Computed properties of FePtNi14 (Amm2)

The starting structure is a calculated one from the Alexandria database (agm005760836).

We optimised the atoms and lattice with plane-wave PBEsol, keeping the symmetry. We then ran the hybrid HSE06 on the result. For comparison we relaxed it with the machine-learned potential MACE-MPA-0.

Computing times, on virtual CPUs of a shared AMD EPYC server
Method | k-points | One run
PBEsol | 4×7×7 | 4.8 min on 2 CPUs
r2SCAN | 4×7×7 | 2.2 min on 8 CPUs
HSE06 | 4×7×7 | 6.1 min on 16 CPUs
HISS | 4×7×7 | 7.8 min on 16 CPUs
MACE-MPA-0 | n/a | under 1 s on 1 CPU
PBEsol+DMFT (w2dynamics) | 8×8×4 | not given
One run is the wall time to compute the 16-atom cell from scratch, at fixed geometry with those k-points, plus any analysis of its bands, orbitals and charges, which differs between methods. DMFT's k-points and times are for primitive cells, which can have fewer atoms, and one run covers its bands and all the iterations of its loop.

HSE06 tends to make a metal's bands too wide and its moments too large, so a GGA is often nearer to measurement. The spins were started parallel, and another order may lie lower. The k-mesh alone can make changes of about 3% in the density of states, so its trend here is hardly resolved.

Property | PBEsol | HSE06 | MACE-MPA-0
Formation energy (eV/atom) | −0.008 | n/a | −0.018
Spin moment per atom (μB) | 0.72 | 0.94 | n/a
Volume per atom (Å³) | 10.80 | n/a | 11.32
Bulk modulus (GPa) | 231 | n/a | 212

It has no band gap in PBEsol, and the states at the Fermi level are mainly Ni d. It has none in HSE06 or HISS either. Dynamical mean-field theory (PBEsol+DMFT in w2dynamics; U = 6.6 eV and J = 0.82 eV on Fe d; U = 8.5 eV and J = 0.93 eV on Ni d) describes the paramagnet at 600 K. Such results depend on U and J. The paramagnet is a metal whose carriers scatter off the localised d electrons of Fe, so no mass enhancement is given. It has unscreened d moments of up to 2.6 μB.

At 0 K, PBEsol finds no imaginary vibration at the zone centre.

The crystal is orthorhombic (Amm2). Its primitive cell in extended XYZ format, in Å:
16
Lattice="0 0 8.0931 2.4726 -4.3033 0 4.9631 0 0" pbc="T T T"
Fe 7.434 -4.302 0
Ni 6.2 -3.588 4.047
Ni 2.479 -1.434 4.047
Ni 1.237 -0.716 2.027
Ni 1.237 -0.716 6.066
Ni 4.972 -2.878 2.07
Ni 4.972 -2.878 6.023
Ni 6.202 -2.157 0
Ni 4.96 -4.303 0
Ni 3.718 -3.592 4.047
Ni 4.967 -1.434 4.047
Ni 2.461 -2.882 2.063
Ni 3.725 -0.698 6.03
Ni 2.461 -2.882 6.03
Ni 3.725 -0.698 2.063
Pt 3.721 -2.153 0